Relaxed structures: LaAl2

In LaAl2, one Al atom in 32 was replaced by Cd, Sn or Pb. All runs used one cell of 48 atoms, in which the atoms and the lattice relaxed.

LaAl2 (Fd-3m), relaxed in r2SCAN:
{"group": "Fd-3m", "origin": 2, "cell": {"a": 8.132}, "sites": [["Al", "16c", 0, 0, 0], ["La", "8b", 0.125, 0.125, 0.625]]}

LaAl2 (Fd-3m), relaxed in r2SCAN+SOC:
{"group": "Fd-3m", "origin": 2, "cell": {"a": 8.132}, "sites": [["Al", "16c", 0, 0, 0], ["La", "8b", 0.125, 0.125, 0.625]]}

Cd substituting for Al in LaAl2 (Fd-3m), 1 in 32, relaxed in r2SCAN:
{"group": "R-3m", "cell": {"a": 11.523, "c": 28.187}, "sites": [["Al", "3b", 0, 0, 0.5], ["Al", "9d", 0, 0.5, 0.5], ["Al", "9e", 0, 0.5, 0], ["Al", "18h", 0.0836, 0.1672, 0.4168], ["Al", "18h", 0.0839, 0.1678, 0.9157], ["Al", "36i", 0.0001, 0.2501, 0.75], ["Cd", "3a", 0, 0, 0], ["La", "6c", 0, 0, 0.1883], ["La", "6c", 0, 0, 0.3124], ["La", "18h", 0.0003, 0.5001, 0.8124], ["La", "18h", 0.004, 0.502, 0.3123]]}

Cd substituting for Al in LaAl2 (Fd-3m), 1 in 32, relaxed in PBEsol:
{"group": "R-3m", "cell": {"a": 11.417, "c": 27.937}, "sites": [["Al", "3b", 0, 0, 0.5], ["Al", "9d", 0, 0.5, 0.5], ["Al", "9e", 0, 0.5, 0], ["Al", "18h", 0.0835, 0.1671, 0.4169], ["Al", "18h", 0.0837, 0.1675, 0.9159], ["Al", "36i", 0.0001, 0.2501, 0.75], ["Cd", "3a", 0, 0, 0], ["La", "6c", 0, 0, 0.1883], ["La", "6c", 0, 0, 0.3124], ["La", "18h", 0.0004, 0.5002, 0.8124], ["La", "18h", 0.0038, 0.5019, 0.3123]]}

Cd substituting for Al in LaAl2 (Fd-3m), 1 in 32, relaxed in r2SCAN+SOC:
{"group": "R-3m", "cell": {"a": 11.522, "c": 28.187}, "sites": [["Al", "3b", 0, 0, 0.5], ["Al", "9d", 0, 0.5, 0.5], ["Al", "9e", 0, 0.5, 0], ["Al", "18h", 0.0836, 0.1672, 0.4168], ["Al", "18h", 0.0839, 0.1678, 0.9157], ["Al", "36i", 0.0001, 0.2501, 0.75], ["Cd", "3a", 0, 0, 0], ["La", "6c", 0, 0, 0.1883], ["La", "6c", 0, 0, 0.3124], ["La", "18h", 0.0002, 0.5001, 0.8124], ["La", "18h", 0.0039, 0.5019, 0.3123]]}

Sn substituting for Al in LaAl2 (Fd-3m), 1 in 32, relaxed in r2SCAN:
{"group": "R-3m", "cell": {"a": 11.516, "c": 28.316}, "sites": [["Al", "3a", 0, 0, 0], ["Al", "9d", 0, 0.5, 0.5], ["Al", "9e", 0, 0.5, 0], ["Al", "18h", 0.0831, 0.1662, 0.9166], ["Al", "18h", 0.0845, 0.1691, 0.4138], ["Al", "36i", 0.0001, 0.2503, 0.7503], ["La", "6c", 0, 0, 0.1876], ["La", "6c", 0, 0, 0.3117], ["La", "18h", 0.0008, 0.5004, 0.6874], ["La", "18h", 0.0014, 0.5007, 0.8122], ["Sn", "3b", 0, 0, 0.5]]}

Sn substituting for Al in LaAl2 (Fd-3m), 1 in 32, relaxed in PBEsol:
{"group": "R-3m", "cell": {"a": 11.413, "c": 28.052}, "sites": [["Al", "3a", 0, 0, 0], ["Al", "9d", 0, 0.5, 0.5], ["Al", "9e", 0, 0.5, 0], ["Al", "18h", 0.0832, 0.1663, 0.9166], ["Al", "18h", 0.0844, 0.1688, 0.4139], ["Al", "36i", 0.0001, 0.2503, 0.7503], ["La", "6c", 0, 0, 0.1876], ["La", "6c", 0, 0, 0.3118], ["La", "18h", 0.0007, 0.5004, 0.6874], ["La", "18h", 0.0011, 0.5006, 0.8122], ["Sn", "3b", 0, 0, 0.5]]}

Sn substituting for Al in LaAl2 (Fd-3m), 1 in 32, relaxed in r2SCAN+SOC:
{"group": "R-3m", "cell": {"a": 11.516, "c": 28.313}, "sites": [["Al", "3a", 0, 0, 0], ["Al", "9d", 0, 0.5, 0.5], ["Al", "9e", 0, 0.5, 0], ["Al", "18h", 0.0831, 0.1662, 0.9166], ["Al", "18h", 0.0845, 0.1691, 0.4138], ["Al", "36i", 0.0001, 0.2503, 0.7503], ["La", "6c", 0, 0, 0.1876], ["La", "6c", 0, 0, 0.3117], ["La", "18h", 0.0008, 0.5004, 0.6874], ["La", "18h", 0.0013, 0.5007, 0.8122], ["Sn", "3b", 0, 0, 0.5]]}

Pb substituting for Al in LaAl2 (Fd-3m), 1 in 32, relaxed in r2SCAN:
{"group": "R-3m", "cell": {"a": 11.526, "c": 28.374}, "sites": [["Al", "3a", 0, 0, 0], ["Al", "9d", 0, 0.5, 0.5], ["Al", "9e", 0, 0.5, 0], ["Al", "18h", 0.0832, 0.1663, 0.9166], ["Al", "18h", 0.0851, 0.1701, 0.4127], ["Al", "36i", 0.0001, 0.2504, 0.7504], ["La", "6c", 0, 0, 0.1876], ["La", "6c", 0, 0, 0.3111], ["La", "18h", 0.001, 0.5005, 0.6873], ["La", "18h", 0.0027, 0.5014, 0.812], ["Pb", "3b", 0, 0, 0.5]]}

Pb substituting for Al in LaAl2 (Fd-3m), 1 in 32, relaxed in PBEsol:
{"group": "R-3m", "cell": {"a": 11.423, "c": 28.106}, "sites": [["Al", "3a", 0, 0, 0], ["Al", "9d", 0, 0.5, 0.5], ["Al", "9e", 0, 0.5, 0], ["Al", "18h", 0.0832, 0.1664, 0.9166], ["Al", "18h", 0.0849, 0.1698, 0.4128], ["Al", "36i", 0.0001, 0.2504, 0.7503], ["La", "6c", 0, 0, 0.1877], ["La", "6c", 0, 0, 0.3113], ["La", "18h", 0.001, 0.5005, 0.6873], ["La", "18h", 0.0026, 0.5013, 0.812], ["Pb", "3b", 0, 0, 0.5]]}

Pb substituting for Al in LaAl2 (Fd-3m), 1 in 32, relaxed in r2SCAN+SOC:
{"group": "R-3m", "cell": {"a": 11.523, "c": 28.372}, "sites": [["Al", "3a", 0, 0, 0], ["Al", "9d", 0, 0.5, 0.5], ["Al", "9e", 0, 0.5, 0], ["Al", "18h", 0.0832, 0.1663, 0.9166], ["Al", "18h", 0.085, 0.1701, 0.4126], ["Al", "36i", 0.0001, 0.2504, 0.7504], ["La", "6c", 0, 0, 0.1876], ["La", "6c", 0, 0, 0.3112], ["La", "18h", 0.001, 0.5005, 0.6873], ["La", "18h", 0.0024, 0.5012, 0.8121], ["Pb", "3b", 0, 0, 0.5]]}
